Relaxed structures: C18H10S4

Hydrostatic pressure was applied to C18H10S4. The atoms and the lattice relaxed at each pressure.

C18H10S4 (P-1), relaxed in r2SCAN+rVV10 (our DFT code):
{"group": "P-1", "cell": {"a": 7.213, "b": 7.274, "c": 8.131, "alpha": 115.09, "beta": 91.29, "gamma": 97.61}, "sites": [["C", "2i", 0.1246, 0.6839, 0.4036], ["C", "2i", 0.1455, 0.8272, 0.584], ["C", "2i", 0.1865, 0.7399, 0.2669], ["C", "2i", 0.2292, 0.0282, 0.6268], ["C", "2i", 0.2583, 0.1952, 0.8081], ["C", "2i", 0.271, 0.9384, 0.3079], ["C", "2i", 0.2922, 0.085, 0.4896], ["C", "2i", 0.3741, 0.2991, 0.56], ["C", "2i", 0.4576, 0.3962, 0.4628], ["H", "2i", 0.0614, 0.5264, 0.3662], ["H", "2i", 0.0988, 0.7894, 0.6934], ["H", "2i", 0.1678, 0.6248, 0.1266], ["H", "2i", 0.3173, 0.9781, 0.1995], ["H", "2i", 0.4588, 0.3043, 0.317], ["S", "2i", 0.2059, 0.1838, 0], ["S", "2i", 0.3607, 0.4201, 0.7961]]}

C18H10S4 (P-1), relaxed in HSE06+D3 (VASP):
{"group": "P-1", "cell": {"a": 7.267, "b": 7.534, "c": 8.173, "alpha": 91.08, "beta": 114.18, "gamma": 97.84}, "sites": [["C", "2i", 0.028, 0.2308, 0.6234], ["C", "2i", 0.0568, 0.7271, 0.6905], ["C", "2i", 0.0864, 0.2934, 0.4883], ["C", "2i", 0.1713, 0.8515, 0.4182], ["C", "2i", 0.1927, 0.259, 0.8025], ["C", "2i", 0.2538, 0.8098, 0.7307], ["C", "2i", 0.2991, 0.3751, 0.5582], ["C", "2i", 0.3115, 0.8712, 0.5957], ["C", "2i", 0.3968, 0.4577, 0.4631], ["H", "2i", 0.016, 0.6808, 0.7977], ["H", "2i", 0.2109, 0.8981, 0.3104], ["H", "2i", 0.3083, 0.4587, 0.3192], ["H", "2i", 0.3664, 0.8275, 0.8689], ["H", "2i", 0.4678, 0.9335, 0.6321], ["S", "2i", 0.1803, 0.2055, 0.9909], ["S", "2i", 0.4144, 0.3604, 0.79]]}

C18H10S4 (P-1), at 2 GPa, relaxed in r2SCAN+D3(BJ) (our DFT code):
{"group": "P-1", "cell": {"a": 6.803, "b": 7.072, "c": 7.935, "alpha": 116.12, "beta": 90.81, "gamma": 96.22}, "sites": [["C", "2i", 0.1186, 0.6666, 0.403], ["C", "2i", 0.1444, 0.8153, 0.589], ["C", "2i", 0.1768, 0.7219, 0.2608], ["C", "2i", 0.2279, 0.0211, 0.6315], ["C", "2i", 0.2585, 0.1943, 0.8182], ["C", "2i", 0.2639, 0.9244, 0.3013], ["C", "2i", 0.288, 0.0769, 0.4889], ["C", "2i", 0.3695, 0.2969, 0.5614], ["C", "2i", 0.4576, 0.3933, 0.4613], ["H", "2i", 0.0555, 0.5053, 0.3649], ["H", "2i", 0.1017, 0.7794, 0.7038], ["H", "2i", 0.1528, 0.6029, 0.1161], ["H", "2i", 0.3086, 0.9623, 0.1883], ["H", "2i", 0.4637, 0.2961, 0.3114], ["S", "2i", 0.2116, 0.1801, 0.0152], ["S", "2i", 0.3551, 0.426, 0.8053]]}

C18H10S4 (P-1), at 2 GPa, relaxed in rVV10 (our DFT code):
{"group": "P-1", "cell": {"a": 6.788, "b": 7.143, "c": 7.967, "alpha": 63.43, "beta": 89.97, "gamma": 83.0}, "sites": [["C", "2i", 0.1177, 0.3371, 0.4009], ["C", "2i", 0.1447, 0.1884, 0.5882], ["C", "2i", 0.1749, 0.281, 0.2581], ["C", "2i", 0.2279, 0.9814, 0.6319], ["C", "2i", 0.259, 0.8087, 0.8198], ["C", "2i", 0.2619, 0.0775, 0.2996], ["C", "2i", 0.2869, 0.9246, 0.4886], ["C", "2i", 0.3687, 0.7042, 0.5617], ["C", "2i", 0.4575, 0.607, 0.4612], ["H", "2i", 0.055, 0.4994, 0.3619], ["H", "2i", 0.1032, 0.2255, 0.7033], ["H", "2i", 0.1499, 0.4, 0.1123], ["H", "2i", 0.3058, 0.0389, 0.186], ["H", "2i", 0.4637, 0.7044, 0.3102], ["S", "2i", 0.2139, 0.8243, 0.0179], ["S", "2i", 0.3548, 0.5745, 0.8081]]}

C18H10S4 (P-1), at 2 GPa, relaxed in r2SCAN+rVV10 (our DFT code):
{"group": "P-1", "cell": {"a": 6.777, "b": 7.073, "c": 7.934, "alpha": 116.16, "beta": 90.86, "gamma": 96.16}, "sites": [["C", "2i", 0.1182, 0.6668, 0.4036], ["C", "2i", 0.1441, 0.8158, 0.5897], ["C", "2i", 0.1767, 0.7217, 0.2611], ["C", "2i", 0.2278, 0.0215, 0.632], ["C", "2i", 0.2584, 0.195, 0.8186], ["C", "2i", 0.2641, 0.9241, 0.3015], ["C", "2i", 0.2881, 0.077, 0.4892], ["C", "2i", 0.3696, 0.2969, 0.5615], ["C", "2i", 0.4578, 0.3931, 0.4613], ["H", "2i", 0.055, 0.5053, 0.3654], ["H", "2i", 0.1013, 0.7803, 0.7049], ["H", "2i", 0.1524, 0.6023, 0.1162], ["H", "2i", 0.309, 0.9618, 0.1882], ["H", "2i", 0.4645, 0.2955, 0.3112], ["S", "2i", 0.2115, 0.1807, 0.0157], ["S", "2i", 0.3549, 0.4265, 0.8056]]}

C18H10S4 (P-1), at 2 GPa, relaxed in HSE06+D3 (VASP):
{"group": "P-1", "cell": {"a": 6.964, "b": 7.061, "c": 7.932, "alpha": 115.6, "beta": 90.87, "gamma": 96.39}, "sites": [["C", "2i", 0.1214, 0.6674, 0.4012], ["C", "2i", 0.1465, 0.8142, 0.5861], ["C", "2i", 0.1784, 0.7242, 0.2598], ["C", "2i", 0.2287, 0.0193, 0.6281], ["C", "2i", 0.2601, 0.1913, 0.8143], ["C", "2i", 0.2636, 0.9263, 0.3002], ["C", "2i", 0.2877, 0.0767, 0.4866], ["C", "2i", 0.3699, 0.2964, 0.5598], ["C", "2i", 0.4566, 0.3935, 0.461], ["H", "2i", 0.0599, 0.5061, 0.3635], ["H", "2i", 0.105, 0.7767, 0.7003], ["H", "2i", 0.1554, 0.6065, 0.1157], ["H", "2i", 0.3079, 0.965, 0.1875], ["H", "2i", 0.4602, 0.2992, 0.3112], ["S", "2i", 0.2134, 0.1758, 0.0091], ["S", "2i", 0.3559, 0.4207, 0.8015]]}

C18H10S4 (P-1), at 4 GPa, relaxed in r2SCAN+D3(BJ) (our DFT code):
{"group": "P-1", "cell": {"a": 6.583, "b": 6.938, "c": 7.793, "alpha": 63.86, "beta": 84.62, "gamma": 85.11}, "sites": [["C", "2i", 0.1154, 0.7441, 0.5982], ["C", "2i", 0.144, 0.7813, 0.4092], ["C", "2i", 0.1719, 0.5446, 0.7434], ["C", "2i", 0.2275, 0.6151, 0.3671], ["C", "2i", 0.2592, 0.6281, 0.1775], ["C", "2i", 0.2609, 0.3805, 0.7032], ["C", "2i", 0.2862, 0.4149, 0.5125], ["C", "2i", 0.3673, 0.2657, 0.4384], ["C", "2i", 0.4581, 0.0687, 0.5397], ["H", "2i", 0.0526, 0.8689, 0.6369], ["H", "2i", 0.1041, 0.9334, 0.2913], ["H", "2i", 0.1446, 0.519, 0.8903], ["H", "2i", 0.3056, 0.2286, 0.8189], ["H", "2i", 0.4677, 0.017, 0.6919], ["S", "2i", 0.2155, 0.8443, 0.9789], ["S", "2i", 0.3524, 0.3796, 0.1902]]}

C18H10S4 (P-1), at 4 GPa, relaxed in rVV10 (our DFT code):
{"group": "P-1", "cell": {"a": 6.582, "b": 7.009, "c": 7.811, "alpha": 63.84, "beta": 84.62, "gamma": 84.41}, "sites": [["C", "2i", 0.1154, 0.7451, 0.5998], ["C", "2i", 0.1449, 0.7831, 0.4099], ["C", "2i", 0.1707, 0.5444, 0.7453], ["C", "2i", 0.2276, 0.617, 0.3668], ["C", "2i", 0.2592, 0.3803, 0.7043], ["C", "2i", 0.2595, 0.6313, 0.1765], ["C", "2i", 0.2852, 0.4156, 0.5126], ["C", "2i", 0.3664, 0.2665, 0.4383], ["C", "2i", 0.458, 0.0688, 0.5398], ["H", "2i", 0.0534, 0.87, 0.6391], ["H", "2i", 0.1062, 0.9365, 0.2919], ["H", "2i", 0.1427, 0.518, 0.8931], ["H", "2i", 0.3032, 0.2274, 0.8204], ["H", "2i", 0.4679, 0.0164, 0.6928], ["S", "2i", 0.217, 0.8494, 0.9772], ["S", "2i", 0.3522, 0.3818, 0.1881]]}

C18H10S4 (P-1), at 4 GPa, relaxed in r2SCAN+rVV10 (our DFT code):
{"group": "P-1", "cell": {"a": 6.562, "b": 6.944, "c": 7.791, "alpha": 63.84, "beta": 84.62, "gamma": 85.11}, "sites": [["C", "2i", 0.1152, 0.7444, 0.5974], ["C", "2i", 0.1438, 0.7813, 0.4082], ["C", "2i", 0.172, 0.545, 0.7428], ["C", "2i", 0.2275, 0.615, 0.3664], ["C", "2i", 0.259, 0.6277, 0.177], ["C", "2i", 0.2613, 0.3808, 0.7028], ["C", "2i", 0.2864, 0.4151, 0.512], ["C", "2i", 0.3674, 0.2657, 0.4383], ["C", "2i", 0.4584, 0.0689, 0.5398], ["H", "2i", 0.0521, 0.8693, 0.636], ["H", "2i", 0.1036, 0.9334, 0.2899], ["H", "2i", 0.1445, 0.5196, 0.8899], ["H", "2i", 0.3063, 0.2289, 0.8188], ["H", "2i", 0.4689, 0.0175, 0.692], ["S", "2i", 0.2152, 0.844, 0.9781], ["S", "2i", 0.3522, 0.3793, 0.19]]}

C18H10S4 (P-1), at 4 GPa, relaxed in HSE06+D3 (VASP):
{"group": "P-1", "cell": {"a": 6.694, "b": 6.931, "c": 7.812, "alpha": 116.26, "beta": 91.1, "gamma": 95.08}, "sites": [["C", "2i", 0.1167, 0.6577, 0.3995], ["C", "2i", 0.1447, 0.8085, 0.5879], ["C", "2i", 0.1726, 0.7131, 0.2549], ["C", "2i", 0.2278, 0.016, 0.6296], ["C", "2i", 0.2603, 0.9172, 0.2951], ["C", "2i", 0.2608, 0.1919, 0.8193], ["C", "2i", 0.2859, 0.0719, 0.4852], ["C", "2i", 0.3681, 0.2952, 0.5601], ["C", "2i", 0.4571, 0.3915, 0.4598], ["H", "2i", 0.0546, 0.4942, 0.3611], ["H", "2i", 0.1051, 0.7734, 0.7057], ["H", "2i", 0.1465, 0.5924, 0.108], ["H", "2i", 0.3044, 0.9539, 0.1795], ["H", "2i", 0.4634, 0.2937, 0.3072], ["S", "2i", 0.2169, 0.1738, 0.0163], ["S", "2i", 0.3539, 0.4251, 0.8068]]}

C18H10S4 (P-1), at 6 GPa, relaxed in r2SCAN+D3(BJ) (our DFT code):
{"group": "P-1", "cell": {"a": 6.423, "b": 6.85, "c": 7.665, "alpha": 64.28, "beta": 85.32, "gamma": 85.98}, "sites": [["C", "2i", 0.1136, 0.7497, 0.5989], ["C", "2i", 0.1442, 0.7863, 0.4078], ["C", "2i", 0.1685, 0.5488, 0.7461], ["C", "2i", 0.2272, 0.6179, 0.3662], ["C", "2i", 0.2585, 0.3828, 0.7066], ["C", "2i", 0.2599, 0.6305, 0.1746], ["C", "2i", 0.2846, 0.4165, 0.5137], ["C", "2i", 0.3654, 0.2662, 0.4384], ["C", "2i", 0.4584, 0.0692, 0.5406], ["H", "2i", 0.0515, 0.8759, 0.6377], ["H", "2i", 0.1069, 0.9394, 0.2873], ["H", "2i", 0.1387, 0.5236, 0.8946], ["H", "2i", 0.303, 0.2305, 0.8244], ["H", "2i", 0.4708, 0.0182, 0.6944], ["S", "2i", 0.219, 0.8506, 0.9753], ["S", "2i", 0.3507, 0.3793, 0.187]]}

C18H10S4 (P-1), at 6 GPa, relaxed in rVV10 (our DFT code):
{"group": "P-1", "cell": {"a": 6.437, "b": 6.908, "c": 7.691, "alpha": 64.19, "beta": 85.31, "gamma": 85.52}, "sites": [["C", "2i", 0.1135, 0.7504, 0.5997], ["C", "2i", 0.1446, 0.7879, 0.408], ["C", "2i", 0.1678, 0.5487, 0.7473], ["C", "2i", 0.2273, 0.6196, 0.3655], ["C", "2i", 0.2578, 0.3828, 0.7071], ["C", "2i", 0.26, 0.6332, 0.1736], ["C", "2i", 0.2842, 0.4173, 0.5134], ["C", "2i", 0.3649, 0.267, 0.4382], ["C", "2i", 0.4586, 0.0693, 0.5406], ["H", "2i", 0.0517, 0.8765, 0.6392], ["H", "2i", 0.1078, 0.942, 0.2875], ["H", "2i", 0.1375, 0.5226, 0.8964], ["H", "2i", 0.3021, 0.2297, 0.8252], ["H", "2i", 0.4719, 0.0179, 0.695], ["S", "2i", 0.2197, 0.8549, 0.9734], ["S", "2i", 0.3503, 0.381, 0.1853]]}

C18H10S4 (P-1), at 6 GPa, relaxed in r2SCAN+rVV10 (our DFT code):
{"group": "P-1", "cell": {"a": 6.411, "b": 6.852, "c": 7.666, "alpha": 64.2, "beta": 85.3, "gamma": 86.07}, "sites": [["C", "2i", 0.1134, 0.7497, 0.5979], ["C", "2i", 0.1438, 0.7863, 0.4067], ["C", "2i", 0.169, 0.549, 0.7454], ["C", "2i", 0.2272, 0.6178, 0.3655], ["C", "2i", 0.2595, 0.6301, 0.1741], ["C", "2i", 0.2596, 0.3831, 0.7061], ["C", "2i", 0.2852, 0.4168, 0.5131], ["C", "2i", 0.3656, 0.2663, 0.4382], ["C", "2i", 0.4589, 0.0693, 0.5406], ["H", "2i", 0.0508, 0.8759, 0.6367], ["H", "2i", 0.1058, 0.9393, 0.2858], ["H", "2i", 0.139, 0.5239, 0.8941], ["H", "2i", 0.3047, 0.2309, 0.8242], ["H", "2i", 0.4724, 0.0187, 0.6945], ["S", "2i", 0.2181, 0.8503, 0.9744], ["S", "2i", 0.3501, 0.3789, 0.1869]]}

C18H10S4 (P-1), at 6 GPa, relaxed in HSE06+D3 (VASP):
{"group": "P-1", "cell": {"a": 6.51, "b": 6.844, "c": 7.689, "alpha": 63.93, "beta": 84.93, "gamma": 85.79}, "sites": [["C", "2i", 0.1143, 0.7482, 0.6002], ["C", "2i", 0.144, 0.7851, 0.4096], ["C", "2i", 0.1693, 0.547, 0.7473], ["C", "2i", 0.2271, 0.6169, 0.3686], ["C", "2i", 0.2581, 0.3811, 0.7079], ["C", "2i", 0.2611, 0.6299, 0.1769], ["C", "2i", 0.2844, 0.4155, 0.5154], ["C", "2i", 0.3664, 0.2659, 0.4394], ["C", "2i", 0.4576, 0.0688, 0.541], ["H", "2i", 0.0525, 0.8747, 0.6388], ["H", "2i", 0.1061, 0.9385, 0.2891], ["H", "2i", 0.1411, 0.5215, 0.8959], ["H", "2i", 0.302, 0.2281, 0.8258], ["H", "2i", 0.4666, 0.015, 0.6953], ["S", "2i", 0.2195, 0.8488, 0.9786], ["S", "2i", 0.3521, 0.3814, 0.1896]]}

C18H10S4 (P-1), at 8 GPa, relaxed in r2SCAN+D3(BJ) (our DFT code):
{"group": "P-1", "cell": {"a": 6.31, "b": 6.767, "c": 7.575, "alpha": 64.44, "beta": 85.83, "gamma": 86.89}, "sites": [["C", "2i", 0.1124, 0.7539, 0.5984], ["C", "2i", 0.1437, 0.7903, 0.4058], ["C", "2i", 0.1673, 0.5521, 0.7475], ["C", "2i", 0.2267, 0.6202, 0.3648], ["C", "2i", 0.2586, 0.3849, 0.7085], ["C", "2i", 0.2595, 0.6322, 0.1719], ["C", "2i", 0.2843, 0.4181, 0.5139], ["C", "2i", 0.3646, 0.2668, 0.4377], ["C", "2i", 0.4591, 0.0697, 0.541], ["H", "2i", 0.0504, 0.8812, 0.6372], ["H", "2i", 0.1074, 0.9441, 0.2832], ["H", "2i", 0.1362, 0.5273, 0.897], ["H", "2i", 0.3042, 0.2325, 0.828], ["H", "2i", 0.474, 0.0191, 0.6959], ["S", "2i", 0.2197, 0.8556, 0.9719], ["S", "2i", 0.349, 0.3792, 0.1844]]}

C18H10S4 (P-1), at 8 GPa, relaxed in rVV10 (our DFT code):
{"group": "P-1", "cell": {"a": 6.339, "b": 6.815, "c": 7.593, "alpha": 64.49, "beta": 85.83, "gamma": 86.68}, "sites": [["C", "2i", 0.1116, 0.7535, 0.6007], ["C", "2i", 0.1436, 0.7903, 0.4075], ["C", "2i", 0.1661, 0.5514, 0.7499], ["C", "2i", 0.2268, 0.6206, 0.3655], ["C", "2i", 0.2578, 0.3846, 0.7101], ["C", "2i", 0.2603, 0.6341, 0.172], ["C", "2i", 0.2839, 0.418, 0.5149], ["C", "2i", 0.3643, 0.267, 0.4388], ["C", "2i", 0.4594, 0.0696, 0.5415], ["H", "2i", 0.0496, 0.8803, 0.6405], ["H", "2i", 0.1075, 0.9447, 0.285], ["H", "2i", 0.1344, 0.5257, 0.9002], ["H", "2i", 0.3039, 0.2319, 0.8297], ["H", "2i", 0.4748, 0.0186, 0.697], ["S", "2i", 0.2217, 0.8592, 0.9719], ["S", "2i", 0.3492, 0.3796, 0.1837]]}

C18H10S4 (P-1), at 8 GPa, relaxed in r2SCAN+rVV10 (our DFT code):
{"group": "P-1", "cell": {"a": 6.301, "b": 6.771, "c": 7.569, "alpha": 64.47, "beta": 85.86, "gamma": 86.96}, "sites": [["C", "2i", 0.1121, 0.7538, 0.5983], ["C", "2i", 0.1434, 0.7899, 0.4056], ["C", "2i", 0.1669, 0.5521, 0.7476], ["C", "2i", 0.2267, 0.6197, 0.3648], ["C", "2i", 0.2589, 0.385, 0.7088], ["C", "2i", 0.2598, 0.6317, 0.1719], ["C", "2i", 0.2844, 0.4179, 0.5141], ["C", "2i", 0.3644, 0.2665, 0.4383], ["C", "2i", 0.4593, 0.0696, 0.5413], ["H", "2i", 0.05, 0.881, 0.6373], ["H", "2i", 0.107, 0.9436, 0.2827], ["H", "2i", 0.1355, 0.5274, 0.8973], ["H", "2i", 0.3047, 0.2326, 0.8285], ["H", "2i", 0.4749, 0.0195, 0.6964], ["S", "2i", 0.2201, 0.8551, 0.9719], ["S", "2i", 0.3487, 0.3783, 0.1846]]}
